Relaxed structures: Zn2SiO4

In Zn2SiO4, one Zn atom in 12 was replaced by Cr or Pd. All runs used one cell of 42 atoms, in which the atoms and the lattice relaxed.

Cr substituting for Zn in Zn2SiO4 (I-42d), 1 in 12, spin-polarized, relaxed in HSE06:
{"group": "C2", "cell": {"a": 20.479, "b": 7.106, "c": 7.041, "beta": 109.37}, "sites": [["Cr", "2a", 0, 0.3905, 0], ["O", "4c", 0.0018, 0.2295, 0.7626], ["O", "4c", 0.0056, 0.8514, 0.7368], ["O", "4c", 0.0753, 0.571, 0.15], ["O", "4c", 0.0787, 0.5252, 0.5297], ["O", "4c", 0.0911, 0.0225, 0.1511], ["O", "4c", 0.0912, 0.0549, 0.5356], ["O", "4c", 0.159, 0.3517, 0.9305], ["O", "4c", 0.1604, 0.7321, 0.8975], ["O", "4c", 0.1721, 0.3527, 0.406], ["O", "4c", 0.1747, 0.7316, 0.4474], ["O", "4c", 0.2447, 0.0586, 0.804], ["O", "4c", 0.2449, 0.0233, 0.1856], ["Si", "4c", 0.0439, 0.0379, 0.2979], ["Si", "4c", 0.1257, 0.5446, 0.3829], ["Si", "4c", 0.2072, 0.5409, 0.959], ["Zn", "2b", 0, 0.6955, 0.5], ["Zn", "4c", 0.082, 0.7929, 0.9889], ["Zn", "4c", 0.0825, 0.2882, 0.6785], ["Zn", "4c", 0.1678, 0.1968, 0.1703], ["Zn", "4c", 0.168, 0.8847, 0.6726], ["Zn", "4c", 0.2493, 0.2915, 0.6559]]}

Cr substituting for Zn in Zn2SiO4 (I-42d), 1 in 12, spin-polarized, relaxed in PBEsol:
{"group": "C2", "cell": {"a": 20.314, "b": 7.104, "c": 7.024, "beta": 109.43}, "sites": [["Cr", "2a", 0, 0.3906, 0], ["O", "4c", 0.0009, 0.2328, 0.7658], ["O", "4c", 0.0061, 0.8514, 0.7361], ["O", "4c", 0.0732, 0.571, 0.1498], ["O", "4c", 0.0784, 0.5245, 0.5341], ["O", "4c", 0.0912, 0.0568, 0.5388], ["O", "4c", 0.0922, 0.0194, 0.1508], ["O", "4c", 0.1588, 0.3501, 0.9315], ["O", "4c", 0.1601, 0.7338, 0.8979], ["O", "4c", 0.1721, 0.351, 0.4059], ["O", "4c", 0.1744, 0.7333, 0.4476], ["O", "4c", 0.2443, 0.0591, 0.8016], ["O", "4c", 0.2449, 0.0232, 0.1881], ["Si", "4c", 0.0444, 0.0381, 0.2981], ["Si", "4c", 0.1254, 0.5439, 0.3844], ["Si", "4c", 0.2072, 0.5409, 0.9592], ["Zn", "2b", 0, 0.6965, 0.5], ["Zn", "4c", 0.0814, 0.7908, 0.9891], ["Zn", "4c", 0.0821, 0.2883, 0.681], ["Zn", "4c", 0.1678, 0.1969, 0.1706], ["Zn", "4c", 0.1678, 0.8845, 0.6731], ["Zn", "4c", 0.2495, 0.2915, 0.6562]]}

Cr substituting for Zn in Zn2SiO4 (I-42d), 1 in 12, spin-polarized, relaxed in r2SCAN:
{"group": "C2", "cell": {"a": 20.357, "b": 7.101, "c": 7.02, "beta": 109.34}, "sites": [["Cr", "2a", 0, 0.3911, 0], ["O", "4c", 0.0012, 0.2305, 0.7625], ["O", "4c", 0.0058, 0.8515, 0.736], ["O", "4c", 0.0746, 0.5724, 0.1509], ["O", "4c", 0.0788, 0.525, 0.5325], ["O", "4c", 0.0915, 0.0554, 0.5373], ["O", "4c", 0.0916, 0.0211, 0.1509], ["O", "4c", 0.1589, 0.351, 0.9312], ["O", "4c", 0.1604, 0.7327, 0.8979], ["O", "4c", 0.172, 0.3521, 0.4059], ["O", "4c", 0.1749, 0.7321, 0.4484], ["O", "4c", 0.2446, 0.0589, 0.803], ["O", "4c", 0.2449, 0.023, 0.1865], ["Si", "4c", 0.0442, 0.0377, 0.2985], ["Si", "4c", 0.1257, 0.5447, 0.384], ["Si", "4c", 0.2071, 0.5408, 0.9593], ["Zn", "2b", 0, 0.6952, 0.5], ["Zn", "4c", 0.0816, 0.7922, 0.9884], ["Zn", "4c", 0.0824, 0.2879, 0.6798], ["Zn", "4c", 0.1679, 0.1965, 0.1708], ["Zn", "4c", 0.1681, 0.8847, 0.6733], ["Zn", "4c", 0.2493, 0.2915, 0.6558]]}

Cr substituting for Zn in Zn2SiO4 (I-42d), 1 in 12, spin-polarized, relaxed in r2SCAN+rVV10:
{"group": "C2", "cell": {"a": 20.283, "b": 7.087, "c": 6.998, "beta": 109.32}, "sites": [["Cr", "2a", 0, 0.3907, 0], ["O", "4c", 0.0009, 0.2315, 0.7613], ["O", "4c", 0.0058, 0.8513, 0.7362], ["O", "4c", 0.0744, 0.5723, 0.1509], ["O", "4c", 0.079, 0.5258, 0.5343], ["O", "4c", 0.0915, 0.0548, 0.5382], ["O", "4c", 0.0916, 0.0215, 0.1501], ["O", "4c", 0.1589, 0.3504, 0.931], ["O", "4c", 0.1605, 0.7335, 0.8992], ["O", "4c", 0.1719, 0.3515, 0.4063], ["O", "4c", 0.1749, 0.7327, 0.4478], ["O", "4c", 0.2446, 0.0582, 0.8022], ["O", "4c", 0.2451, 0.0235, 0.1875], ["Si", "4c", 0.0443, 0.0378, 0.2987], ["Si", "4c", 0.1257, 0.5447, 0.3844], ["Si", "4c", 0.2071, 0.5408, 0.9594], ["Zn", "2b", 0, 0.6955, 0.5], ["Zn", "4c", 0.0814, 0.7919, 0.9886], ["Zn", "4c", 0.0824, 0.2877, 0.6796], ["Zn", "4c", 0.168, 0.1967, 0.1711], ["Zn", "4c", 0.1681, 0.884, 0.6736], ["Zn", "4c", 0.2492, 0.2914, 0.6563]]}

Pd substituting for Zn in Zn2SiO4 (I-42d), 1 in 12, spin-polarized, relaxed in HSE06:
{"group": "C2", "cell": {"a": 20.667, "b": 6.946, "c": 7.152, "beta": 109.93}, "sites": [["O", "4c", 0.0024, 0.1549, 0.2233], ["O", "4c", 0.0053, 0.7652, 0.2355], ["O", "4c", 0.078, 0.4772, 0.6386], ["O", "4c", 0.0816, 0.4519, 0.0234], ["O", "4c", 0.0822, 0.9594, 0.6385], ["O", "4c", 0.0948, 0.9638, 0.0341], ["O", "4c", 0.1603, 0.6535, 0.4002], ["O", "4c", 0.1603, 0.264, 0.4232], ["O", "4c", 0.1725, 0.2657, 0.9058], ["O", "4c", 0.1741, 0.6548, 0.9325], ["O", "4c", 0.2455, 0.9477, 0.686], ["O", "4c", 0.2456, 0.9709, 0.3058], ["Pd", "2b", 0, 0.2597, 0.5], ["Si", "4c", 0.0428, 0.9575, 0.805], ["Si", "4c", 0.1259, 0.4621, 0.8729], ["Si", "4c", 0.2075, 0.4589, 0.4587], ["Zn", "2a", 0, 0.6079, 0], ["Zn", "4c", 0.0806, 0.7098, 0.4862], ["Zn", "4c", 0.0861, 0.2073, 0.1668], ["Zn", "4c", 0.1662, 0.1172, 0.665], ["Zn", "4c", 0.1701, 0.7906, 0.171], ["Zn", "4c", 0.2481, 0.2087, 0.1575]]}

Pd substituting for Zn in Zn2SiO4 (I-42d), 1 in 12, spin-polarized, relaxed in PBEsol:
{"group": "C2", "cell": {"a": 20.527, "b": 6.91, "c": 7.152, "beta": 110.04}, "sites": [["O", "4c", 0.0016, 0.2436, 0.7184], ["O", "4c", 0.0056, 0.8472, 0.7353], ["O", "4c", 0.0769, 0.559, 0.1357], ["O", "4c", 0.0818, 0.0434, 0.1357], ["O", "4c", 0.0823, 0.5375, 0.5276], ["O", "4c", 0.0954, 0.0465, 0.5372], ["O", "4c", 0.1601, 0.7402, 0.9021], ["O", "4c", 0.1603, 0.3445, 0.9229], ["O", "4c", 0.1724, 0.3464, 0.4057], ["O", "4c", 0.1738, 0.7417, 0.4294], ["O", "4c", 0.2454, 0.0533, 0.8033], ["O", "4c", 0.2458, 0.0327, 0.1889], ["Pd", "2a", 0, 0.3333, 0], ["Si", "4c", 0.0429, 0.0419, 0.3063], ["Si", "4c", 0.1254, 0.5454, 0.3718], ["Si", "4c", 0.2075, 0.5426, 0.9592], ["Zn", "2b", 0, 0.6914, 0.5], ["Zn", "4c", 0.0798, 0.7918, 0.9865], ["Zn", "4c", 0.0867, 0.2908, 0.667], ["Zn", "4c", 0.1659, 0.2014, 0.1645], ["Zn", "4c", 0.1704, 0.8704, 0.6709], ["Zn", "4c", 0.2475, 0.2921, 0.658]]}

Pd substituting for Zn in Zn2SiO4 (I-42d), 1 in 12, spin-polarized, relaxed in r2SCAN:
{"group": "C2", "cell": {"a": 20.573, "b": 6.912, "c": 7.149, "beta": 109.97}, "sites": [["O", "4c", 0.0021, 0.2401, 0.7184], ["O", "4c", 0.0054, 0.8474, 0.7347], ["O", "4c", 0.0777, 0.5608, 0.1374], ["O", "4c", 0.0814, 0.0445, 0.1367], ["O", "4c", 0.0824, 0.5369, 0.5255], ["O", "4c", 0.0955, 0.046, 0.5355], ["O", "4c", 0.1602, 0.346, 0.9231], ["O", "4c", 0.1602, 0.7389, 0.9017], ["O", "4c", 0.1725, 0.3479, 0.4052], ["O", "4c", 0.1742, 0.7404, 0.4304], ["O", "4c", 0.2456, 0.0537, 0.8051], ["O", "4c", 0.2461, 0.0324, 0.1876], ["Pd", "2a", 0, 0.337, 0], ["Si", "4c", 0.0428, 0.041, 0.3066], ["Si", "4c", 0.1259, 0.5461, 0.3719], ["Si", "4c", 0.2073, 0.5426, 0.9591], ["Zn", "2b", 0, 0.6894, 0.5], ["Zn", "4c", 0.08, 0.7932, 0.9857], ["Zn", "4c", 0.0868, 0.2905, 0.6665], ["Zn", "4c", 0.1661, 0.2, 0.1648], ["Zn", "4c", 0.1706, 0.8714, 0.6711], ["Zn", "4c", 0.2474, 0.292, 0.6574]]}

Pd substituting for Zn in Zn2SiO4 (I-42d), 1 in 12, spin-polarized, relaxed in r2SCAN+rVV10:
{"group": "C2", "cell": {"a": 20.514, "b": 6.875, "c": 7.135, "beta": 109.95}, "sites": [["O", "4c", 0.0016, 0.1589, 0.2161], ["O", "4c", 0.0054, 0.7636, 0.235], ["O", "4c", 0.0775, 0.4763, 0.6367], ["O", "4c", 0.081, 0.9626, 0.6357], ["O", "4c", 0.083, 0.4555, 0.0275], ["O", "4c", 0.0956, 0.9616, 0.0365], ["O", "4c", 0.1601, 0.2614, 0.4228], ["O", "4c", 0.1603, 0.6572, 0.4039], ["O", "4c", 0.1723, 0.2635, 0.9055], ["O", "4c", 0.174, 0.6587, 0.9281], ["O", "4c", 0.2457, 0.9689, 0.3045], ["O", "4c", 0.2467, 0.9504, 0.6892], ["Pd", "2b", 0, 0.2512, 0.5], ["Si", "4c", 0.0429, 0.9581, 0.8074], ["Si", "4c", 0.1258, 0.4629, 0.8714], ["Si", "4c", 0.2072, 0.4593, 0.4595], ["Zn", "2a", 0, 0.6059, 0], ["Zn", "4c", 0.0797, 0.7099, 0.4862], ["Zn", "4c", 0.0868, 0.2072, 0.1665], ["Zn", "4c", 0.1661, 0.1163, 0.6649], ["Zn", "4c", 0.1707, 0.7859, 0.1711], ["Zn", "4c", 0.247, 0.2083, 0.1577]]}
